Crystal record: Ni5Pd2Zn (I4/mmm)

This crystal was built from Pt5Pd2Zn (I4/mmm) by replacing Pt by Ni.

r2SCAN: meta-GGA DFT (VASP), gave the structure
PBEsol: plane-wave DFT (VASP), relaxed for itself
MACE-MPA-0: machine-learned potential, relaxed for itself
optPBE-vdW: plane-wave DFT (VASP), at the r2SCAN geometry

Computing times, on virtual CPUs of a shared Intel Xeon server
Method | k-points | One run
r2SCAN (VASP) | 10×10×10 | 5.3 min on 12 CPUs
PBEsol (VASP) | 10×10×10 | 3.9 min on 2 CPUs
optPBE-vdW (VASP) | 10×10×10 | 5.4 min on 2 CPUs
MACE-MPA-0 | n/a | under 1 s on 1 CPU
One run is the wall time to compute the 8-atom cell from scratch, at fixed geometry with those k-points, plus any analysis of its bands, orbitals and charges, which differs between methods.

r2SCAN tends to overstate a metal's moments. optPBE-vdW is a nonlocal van der Waals functional whose exchange was fitted to molecular dimers. The density of states is a broadened average over interpolated bands, and can be 20% or more from the value at the Fermi level itself. Bulk Ni5Pd2Zn was computed with parallel spins. At its relaxed geometry under PBEsol, the lower of two antiparallel starts ends within 15 meV per magnetic atom, so the true order is left open.

The crystal is tetragonal (I4/mmm). Its primitive cell in fractional coordinates:
a, b, c = 3.698, 3.698, 7.483 Å; α, β, γ = 104.3°, 75.7°, 90°
Zn 0.5 0.5 0
Pd 0.2488 0.7512 0.5025
Pd 0.7512 0.2488 0.4975
Ni 0 0 0
Ni 0.6175 0.8825 0.7649
Ni 0.3825 0.1175 0.2351
Ni 0.1175 0.3825 0.7649
Ni 0.8825 0.6175 0.2351

Property | r2SCAN | PBEsol | MACE-MPA-0 | optPBE-vdW
Formation energy (eV/atom) | −0.029 | −0.039 | −0.038 | n/a
Spin moment per atom (μB) | 0.40 | 0.34 | n/a | 0.33
Volume per atom (Å³) | 11.98 | 11.76 | 12.39 | n/a
Bulk modulus (GPa) | n/a | n/a | 174 | n/a
Density of states at E_F (states/eV per atom) | 0.97 | 1.30 | n/a | 1.27

It has no band gap in r2SCAN, and the states at the Fermi level are mainly Ni d and Pd d.

At 0 K, MACE-MPA-0 finds no imaginary vibration in a supercell of 32 atoms.